Relaxed structures: TaSn4S10

One point defect at a time was put into TaSn4S10: S vacancy (site 3 of 5); Sn vacancy (site 2 of 2). The perfect cell has 45 atoms. Its lattice was held, and the atoms relaxed.

A neutral S vacancy (site 3 of 5) in TaSn4S10 (P-3m1), 45-atom cell, relaxed in rVV10:
{"group": "P31m", "cell": {"a": 6.364, "c": 29.347}, "sites": [["S", "1a", 0, 0, 0.1523], ["S", "1a", 0, 0, 0.3544], ["S", "1a", 0, 0, 0.548], ["S", "1a", 0, 0, 0.7483], ["S", "2b", "1/3", "2/3", 0.1518], ["S", "2b", "1/3", "2/3", 0.3545], ["S", "2b", "1/3", "2/3", 0.548], ["S", "2b", "1/3", "2/3", 0.7483], ["S", "2b", "1/3", "2/3", 0.9542], ["S", "3c", 0, 0.3308, 0.0488], ["S", "3c", 0, 0.3331, 0.6452], ["S", "3c", 0, 0.3333, 0.4513], ["S", "3c", 0, 0.3334, 0.2514], ["S", "3c", 0, 0.3418, 0.8477], ["Sn", "3c", 0, 0.6666, 0.3029], ["Sn", "3c", 0, 0.6666, 0.6968], ["Sn", "3c", 0, 0.6674, 0.1004], ["Sn", "3c", 0, 0.6718, 0.9002], ["Ta", "3c", 0, 0.6668, 0.4997]]}

A neutral Sn vacancy (site 2 of 2) in TaSn4S10 (P-3m1), 45-atom cell, relaxed in rVV10:
{"group": "P31m", "cell": {"a": 6.364, "c": 29.347}, "sites": [["S", "3c", 0, 0.3214, 0.9476], ["S", "3c", 0, 0.3333, 0.1459], ["S", "3c", 0, 0.3333, 0.3532], ["S", "3c", 0, 0.3334, 0.5511], ["S", "3c", 0, 0.3346, 0.7552], ["S", "3c", 0, 0.6655, 0.0423], ["S", "3c", 0, 0.6666, 0.2499], ["S", "3c", 0, 0.6667, 0.6515], ["S", "3c", 0, 0.6667, 0.4542], ["S", "3c", 0, 0.6783, 0.849], ["Sn", "1a", 0, 0, 0.0939], ["Sn", "1a", 0, 0, 0.3013], ["Sn", "1a", 0, 0, 0.7037], ["Sn", "2b", "1/3", "2/3", 0.094], ["Sn", "2b", "1/3", "2/3", 0.3013], ["Sn", "2b", "1/3", "2/3", 0.7036], ["Sn", "2b", "1/3", "2/3", 0.8983], ["Ta", "1a", 0, 0, 0.5027], ["Ta", "2b", "1/3", "2/3", 0.5027]]}
